Relaxed structures: Cd2HgZnS4

The amount of As in Cd2HgZnS4 was varied, by putting it in place of one S atom (next to 3 Cd and 1 Hg) in cells of 32 and 8 atoms. In each cell the atoms and the lattice relaxed.

Cd2HgZnS4 (P3m1), relaxed in PBEsol (VASP):
{"group": "P3m1", "cell": {"a": 4.04, "c": 13.323}, "sites": [["Cd", "1a", 0, 0, 0.7524], ["Cd", "1c", "2/3", "1/3", 0.0105], ["Hg", "1c", "2/3", "1/3", 0.4948], ["S", "1a", 0, 0, 0.4227], ["S", "1a", 0, 0, 0.9413], ["S", "1c", "2/3", "1/3", 0.2], ["S", "1c", "2/3", "1/3", 0.684], ["Zn", "1a", 0, 0, 0.2484]]}

As substituting for S (next to 3 Cd and 1 Hg) in Cd2HgZnS4 (P3m1), 6.25% As, spin-polarized, relaxed in PBEsol (VASP):
{"group": "P3m1", "cell": {"a": 8.066, "c": 13.438}, "sites": [["As", "1a", 0, 0, 0.6886], ["Cd", "1a", 0, 0, 0.008], ["Cd", "1c", "2/3", "1/3", 0.7491], ["Cd", "3d", 0.1712, 0.3425, 0.7571], ["Cd", "3d", 0.5022, 0.0044, 0.0129], ["Hg", "1a", 0, 0, 0.5039], ["Hg", "3d", 0.0062, 0.5031, 0.4914], ["S", "1a", 0, 0, 0.1969], ["S", "1c", "2/3", "1/3", 0.4247], ["S", "1c", "2/3", "1/3", 0.9376], ["S", "3d", 0.0013, 0.5006, 0.6809], ["S", "3d", 0.1646, 0.3291, 0.4191], ["S", "3d", 0.1687, 0.3375, 0.9439], ["S", "3d", 0.5009, 0.0018, 0.2001], ["Zn", "1c", "2/3", "1/3", 0.2517], ["Zn", "3d", 0.1664, 0.3328, 0.2465]]}

As substituting for S (next to 3 Cd and 1 Hg) in Cd2HgZnS4 (P3m1), 25% As, relaxed in PBEsol (VASP):
8
Lattice="3.9819 0 0 -1.9909 3.4484 0 0 0 13.9067" pbc="T T T"
Cd 1.991 1.149 0.241
S 1.991 1.149 2.742
Zn 0 0 3.44
S 0 0 5.741
Hg 1.991 1.149 6.849
As 1.991 1.149 9.388
Cd 0 0 10.66
S 0 0 13.145
